Relaxed structures: NiZnGeO4

In NiZnGeO4, one O atom in 16 (2-fold site) was replaced by F or S. All runs used one cell of 28 atoms, in which the atoms and the lattice relaxed.

NiZnGeO4 (Cmcm), spin-polarized, not the ground state, relaxed in PBEsol:
{"group": "Cmcm", "cell": {"a": 5.547, "b": 8.768, "c": 6.12}, "sites": [["Ge", "4c", 0, 0.346, 0.75], ["Ni", "4a", 0, 0, 0], ["O", "8f", 0, 0.2289, 0.5186], ["O", "8g", 0.2421, 0.4853, 0.75], ["Zn", "4c", 0, 0.3375, 0.25]]}

F substituting for O (2-fold site) in NiZnGeO4 (Cmcm), 1 in 16, spin-polarized, not the ground state, relaxed in r2SCAN:
28
Lattice="-5.6784 0.0092 0 2.8464 -4.3919 6.1758 2.832 4.3828 6.1758" pbc="T T T"
O -4.117 -0.132 1.498
O -1.427 -0.138 1.54
Ni 0.076 -0.012 2.993
O 0.033 2.01 2.971
O 0.06 -2.021 3.228
Ge -0.056 -3.06 4.632
Zn -3.232 -1.572 4.632
O 1.418 0.126 4.632
F -1.613 0.221 4.632
Ge -3.043 1.429 4.632
Zn -0.111 2.959 4.632
O 0.06 -2.021 6.035
O -2.812 2.366 6.064
Ni -2.829 -4.372 6.179
O 2.894 -2.347 6.304
Ni 0.076 -0.012 6.271
O 0.033 2.01 6.293
Zn 0.08 -2.965 7.7
Ge 2.902 -1.344 7.737
O -1.427 -0.138 7.724
Zn 2.912 1.418 7.74
Ge 0.056 3.048 7.703
O 1.562 -0.141 7.765
O 0.048 2.045 9.135
Ni 0.003 0.011 9.261
O 0.034 -2.026 9.375
O 1.434 0.135 10.808
O 4.152 0.141 10.808

F substituting for O (2-fold site) in NiZnGeO4 (Cmcm), 1 in 16, spin-polarized, not the ground state, relaxed in PBEsol:
28
Lattice="-5.666 0.0148 0 2.8446 -4.3941 6.1282 2.8214 4.3793 6.1282" pbc="T T T"
O -4.097 -0.118 1.491
O -1.4 -0.128 1.532
Ni 0.084 -0.011 2.965
O 0.027 1.988 2.957
O 0.084 -2 3.194
Ge -0.064 -3.059 4.596
Zn -3.267 -1.56 4.596
O 1.375 0.126 4.596
F -1.66 0.211 4.596
Ge -3.064 1.444 4.596
Zn -0.127 2.964 4.596
O 0.084 -2 5.998
O -2.813 2.389 6.029
Ni -2.821 -4.368 6.128
O -2.755 -2.352 6.235
Ni 0.084 -0.011 6.227
O 0.027 1.988 6.236
Zn 0.102 -2.974 7.64
Ge 0.066 3.04 7.647
Ge 2.91 -1.355 7.674
O -1.4 -0.128 7.66
O 1.569 -0.133 7.701
Zn 2.924 1.406 7.68
O 0.067 2.028 9.085
Ni 0 0.012 9.193
O 0.032 -2.005 9.292
O 1.408 0.12 10.724
O 4.136 0.121 10.724

S substituting for O (2-fold site) in NiZnGeO4 (Cmcm), 1 in 16, spin-polarized, not the ground state, relaxed in r2SCAN:
28
Lattice="-5.7503 0.0387 0 2.9058 -4.4232 6.1857 2.8445 4.3844 6.1857" pbc="T T T"
O -4.159 -0.103 1.541
O -1.457 -0.127 1.513
Ni 0.092 -0.003 2.987
O -0.026 2.058 2.951
O 0.116 -2.075 3.214
Ge -0.014 -3.084 4.639
Zn -3.21 -1.514 4.639
S -1.449 0 4.639
O 1.407 0.178 4.639
Ge -3.053 1.466 4.639
Zn -0.11 2.957 4.639
O 0.116 -2.075 6.064
O 2.782 2.404 6.08
Ni 2.886 -4.403 6.18
O 2.898 -2.399 6.333
Ni 0.092 -0.003 6.291
O -0.026 2.058 6.327
Ge 2.936 -1.349 7.726
O 1.591 -0.142 7.738
Zn 2.97 1.414 7.713
Ge 0.03 3.074 7.739
Zn 0.126 -2.97 7.751
O -1.457 -0.127 7.765
O -0.008 2.024 9.131
Ni -0.02 0.02 9.284
O -0.062 -1.981 9.384
O 1.469 0.13 10.825
O 4.196 0.111 10.825

S substituting for O (2-fold site) in NiZnGeO4 (Cmcm), 1 in 16, spin-polarized, not the ground state, relaxed in PBEsol:
28
Lattice="-5.702 0.035 0 2.8785 -4.4261 6.1551 2.8234 4.3911 6.1551" pbc="T T T"
O -4.138 -0.098 1.526
O -1.432 -0.118 1.508
Ni 0.075 -0.004 2.983
O -0.032 2.036 2.95
O 0.123 -2.053 3.185
Ge -0.018 -3.072 4.616
Zn -3.18 -1.509 4.616
S -1.413 -0.011 4.616
O 1.388 0.165 4.616
Ge -3.023 1.479 4.616
Zn -0.107 2.971 4.616
O 0.123 -2.053 6.047
O 2.759 2.429 6.064
Ni 2.859 -4.406 6.152
O 2.89 -2.42 6.288
Ni 0.075 -0.004 6.25
O -0.032 2.036 6.282
Zn 0.113 -2.981 7.714
Ge 2.907 -1.362 7.688
O -1.432 -0.118 7.724
O 1.564 -0.133 7.706
Zn 2.936 1.41 7.674
Ge 0.029 3.064 7.699
O 0.012 2.007 9.1
Ni -0.02 0.02 9.235
O -0.064 -1.962 9.324
O 1.444 0.124 10.771
O 4.175 0.105 10.771
